Relaxed structures: Fe4STe3

Biaxial strain was applied to Fe4STe3 in the (001) plane. Positive strain is tensile. Indices refer to the conventional cell of the ordered crystal (P4mm). The atoms and the rest of the lattice relaxed, so that the only stress is the imposed one.

Fe4STe3 (P4mm), spin-polarized, relaxed in rev-vdW-DF2 (VASP):
{"group": "P4mm", "cell": {"a": 3.634, "c": 12.173}, "sites": [["Fe", "2c", 0, 0.5, 0.0039], ["Fe", "2c", 0, 0.5, 0.4754], ["S", "1b", 0.5, 0.5, 0.3805], ["Te", "1a", 0, 0, 0.1534], ["Te", "1a", 0, 0, 0.614], ["Te", "1b", 0.5, 0.5, 0.8545]]}

Fe4STe3 (P4mm), +1.5% biaxial strain in the (001) plane, spin-polarized, relaxed in rev-vdW-DF2 (VASP):
{"group": "P4mm", "cell": {"a": 3.689, "c": 12.042}, "sites": [["Fe", "2c", 0, 0.5, 0.0036], ["Fe", "2c", 0, 0.5, 0.4753], ["S", "1b", 0.5, 0.5, 0.3828], ["Te", "1a", 0, 0, 0.153], ["Te", "1a", 0, 0, 0.6131], ["Te", "1b", 0.5, 0.5, 0.8544]]}

Fe4STe3 (P4mm), +1.5% biaxial strain in the (001) plane, spin-polarized, relaxed in r2SCAN+rVV10 (VASP) (doubtful):
{"group": "P4mm", "cell": {"a": 3.695, "c": 12.665}, "sites": [["Fe", "2c", 0, 0.5, 0.0039], ["Fe", "2c", 0, 0.5, 0.4762], ["S", "1b", 0.5, 0.5, 0.3666], ["Te", "1a", 0, 0, 0.151], ["Te", "1a", 0, 0, 0.6261], ["Te", "1b", 0.5, 0.5, 0.857]]}

Fe4STe3 (P4mm), +3% biaxial strain in the (001) plane, spin-polarized, relaxed in rev-vdW-DF2 (VASP):
{"group": "P4mm", "cell": {"a": 3.743, "c": 11.887}, "sites": [["Fe", "2c", 0, 0.5, 0.0033], ["Fe", "2c", 0, 0.5, 0.4751], ["S", "1b", 0.5, 0.5, 0.3848], ["Te", "1a", 0, 0, 0.1529], ["Te", "1a", 0, 0, 0.6126], ["Te", "1b", 0.5, 0.5, 0.8539]]}

Fe4STe3 (P4mm), +4.5% biaxial strain in the (001) plane, spin-polarized, relaxed in rev-vdW-DF2 (VASP):
{"group": "P4mm", "cell": {"a": 3.798, "c": 11.702}, "sites": [["Fe", "2c", 0, 0.5, 0.0034], ["Fe", "2c", 0, 0.5, 0.4746], ["S", "1b", 0.5, 0.5, 0.3859], ["Te", "1a", 0, 0, 0.1533], ["Te", "1a", 0, 0, 0.6122], ["Te", "1b", 0.5, 0.5, 0.8536]]}

Fe4STe3 (P4mm), +4.5% biaxial strain in the (001) plane, other dimensions held, spin-polarized, relaxed in rev-vdW-DF2 (VASP):
{"group": "P4mm", "cell": {"a": 3.798, "c": 12.173}, "sites": [["Fe", "2c", 0, 0.5, 0.0024], ["Fe", "2c", 0, 0.5, 0.4761], ["S", "1b", 0.5, 0.5, 0.3903], ["Te", "1a", 0, 0, 0.1474], ["Te", "1a", 0, 0, 0.6087], ["Te", "1b", 0.5, 0.5, 0.8576]]}
